Relaxed structures: Sb2Ge3O9

In a sheet of Sb2Ge3O9, one Ge atom in 6 was replaced by Al or Si. All runs used one cell of 28 atoms, in which the atoms and the in-plane lattice relaxed.

A sheet of Sb2Ge3O9, relaxed in r2SCAN (VASP):
28
Lattice="0.0007 12.5546 0 -7.2426 -0.0004 0 0 0 18.2185" pbc="T T F"
Sb -3.621 2.094 6.704
Sb 0.001 8.371 6.704
O -2.72 0.659 7.661
O -5.314 2.027 7.66
O -2.83 3.592 7.661
O -6.341 6.936 7.661
O -1.692 8.305 7.66
O -6.451 9.869 7.661
Ge -1.769 0.46 9.109
Ge -5.959 1.301 9.109
O -0.439 1.609 9.109
Ge -3.136 4.515 9.109
O -4.797 5.089 9.109
O -2.007 5.852 9.109
Ge -5.39 6.737 9.109
Ge -2.337 7.578 9.109
O -4.06 7.886 9.109
Ge -6.757 10.792 9.109
O -1.175 11.367 9.109
O -5.628 12.129 9.109
O -2.72 0.659 10.558
O -5.314 2.027 10.558
O -2.83 3.592 10.558
O -6.341 6.936 10.558
O -1.692 8.305 10.558
O -6.451 9.869 10.558
Sb -3.621 2.094 11.514
Sb 0.001 8.371 11.514

A sheet of Sb2Ge3O9, relaxed in PBEsol (Quantum ESPRESSO):
28
Lattice="0.0008 12.6448 0 -7.3007 -0.0005 0 0 0 18.2185" pbc="T T F"
Sb -3.65 2.107 6.725
Sb 0 8.43 6.725
O -2.719 0.656 7.653
O -5.373 2.026 7.653
O -2.859 3.639 7.653
O -6.369 6.978 7.653
O -1.722 8.349 7.653
O -6.509 9.961 7.653
Ge -1.764 0.469 9.109
Ge -6.012 1.293 9.109
O -0.437 1.63 9.109
Ge -3.174 4.56 9.109
O -4.843 5.129 9.109
O -2.02 5.886 9.109
Ge -5.414 6.791 9.109
Ge -2.362 7.615 9.109
O -4.087 7.952 9.109
Ge -6.824 10.882 9.109
O -1.192 11.452 9.109
O -5.67 12.208 9.109
O -2.719 0.656 10.565
O -5.373 2.026 10.565
O -2.859 3.639 10.565
O -6.369 6.978 10.565
O -1.722 8.349 10.565
O -6.509 9.961 10.565
Sb -3.65 2.107 11.493
Sb 0 8.43 11.493

Al substituting for Ge in a sheet of Sb2Ge3O9, 1 in 6, spin-polarized, relaxed in r2SCAN (VASP):
28
Lattice="0.0871 12.6244 0 -7.3597 -0.0502 0 0 0 18.2185" pbc="T T F"
Sb -7.27 8.365 6.714
Sb -3.731 2.077 6.818
O -2.832 0.601 7.682
O -2.821 3.565 7.671
O -6.299 6.964 7.66
O -1.61 8.264 7.655
O -6.532 9.879 7.668
O -5.353 2.14 7.827
Ge -1.805 0.425 9.109
Al -6.187 1.258 9.109
O -0.534 1.583 9.109
Ge -3.126 4.527 9.109
O -4.771 5.122 9.109
O -1.967 5.831 9.109
Ge -5.349 6.78 9.109
Ge -2.269 7.571 9.109
O -3.991 7.895 9.109
Ge -6.825 10.833 9.109
O -1.166 11.387 9.109
O -5.767 12.187 9.109
O -5.353 2.14 10.391
O -2.832 0.601 10.537
O -2.821 3.565 10.547
O -6.299 6.964 10.559
O -1.61 8.264 10.564
O -6.532 9.879 10.55
Sb -3.731 2.077 11.4
Sb -7.27 8.365 11.505

Al substituting for Ge in a sheet of Sb2Ge3O9, 1 in 6, spin-polarized, relaxed in PBEsol (Quantum ESPRESSO):
28
Lattice="0.0815 12.7063 0 -7.4058 -0.0469 0 0 0 18.2185" pbc="T T F"
Sb -7.332 8.422 6.736
Sb -3.742 2.091 6.842
O -1.658 8.315 7.647
O -2.826 0.595 7.682
O -2.833 3.612 7.669
O -6.343 6.995 7.653
O -6.576 9.961 7.66
O -5.395 2.144 7.801
Ge -1.78 0.435 9.109
Al -6.205 1.259 9.109
O -0.516 1.603 9.109
Ge -3.168 4.574 9.109
O -4.824 5.15 9.109
O -1.991 5.871 9.109
Ge -5.388 6.823 9.109
Ge -2.31 7.614 9.109
O -4.036 7.955 9.109
Ge -6.87 10.918 9.109
O -1.173 11.463 9.109
O -5.79 12.26 9.109
O -5.395 2.144 10.418
O -2.826 0.595 10.536
O -2.833 3.612 10.55
O -6.343 6.995 10.565
O -1.658 8.315 10.572
O -6.576 9.961 10.558
Sb -3.742 2.091 11.377
Sb -7.332 8.422 11.482

Si substituting for Ge in a sheet of Sb2Ge3O9, 1 in 6, relaxed in r2SCAN (VASP):
28
Lattice="-0.0888 12.5249 0 -7.2121 0.0513 0 0 0 18.2185" pbc="T T F"
Sb -3.651 2.085 6.736
Sb -0.059 8.371 6.701
O -2.633 0.703 7.652
O -2.894 3.621 7.658
O -6.395 6.973 7.659
O -1.751 8.326 7.659
O -6.466 9.912 7.662
O -5.282 1.954 7.777
Ge -1.707 0.47 9.109
Si -5.924 1.292 9.109
O -0.312 1.532 9.109
Ge -3.201 4.54 9.109
O -4.862 5.117 9.109
O -2.071 5.876 9.109
Ge -5.448 6.766 9.109
Ge -2.397 7.603 9.109
O -4.118 7.914 9.109
Ge -6.801 10.828 9.109
O -1.259 11.326 9.109
O -5.734 12.209 9.109
O -5.282 1.954 10.442
O -2.633 0.703 10.567
O -2.894 3.621 10.56
O -6.395 6.973 10.56
O -1.751 8.326 10.56
O -6.466 9.912 10.556
Sb -3.651 2.085 11.482
Sb -0.059 8.371 11.517

Si substituting for Ge in a sheet of Sb2Ge3O9, 1 in 6, relaxed in PBEsol (Quantum ESPRESSO):
28
Lattice="-0.0843 12.6154 0 -7.2678 0.0487 0 0 0 18.2185" pbc="T T F"
Sb -7.322 8.48 6.722
Sb -3.678 2.099 6.756
O -2.637 0.698 7.643
O -2.917 3.665 7.651
O -6.415 7.014 7.651
O -1.776 8.368 7.651
O -6.519 10.004 7.655
O -5.34 1.956 7.768
Ge -1.709 0.476 9.109
Si -5.977 1.286 9.109
O -0.314 1.547 9.109
Ge -3.234 4.582 9.109
O -4.901 5.156 9.109
O -2.078 5.906 9.109
Ge -5.464 6.821 9.109
Ge -2.414 7.636 9.109
O -4.136 7.98 9.109
Ge -6.866 10.916 9.109
O -1.276 11.409 9.109
O -5.776 12.288 9.109
O -5.34 1.956 10.45
O -2.637 0.698 10.576
O -2.917 3.665 10.567
O -6.415 7.014 10.567
O -1.776 8.368 10.567
O -6.519 10.004 10.564
Sb -3.678 2.099 11.463
Sb -7.322 8.48 11.497
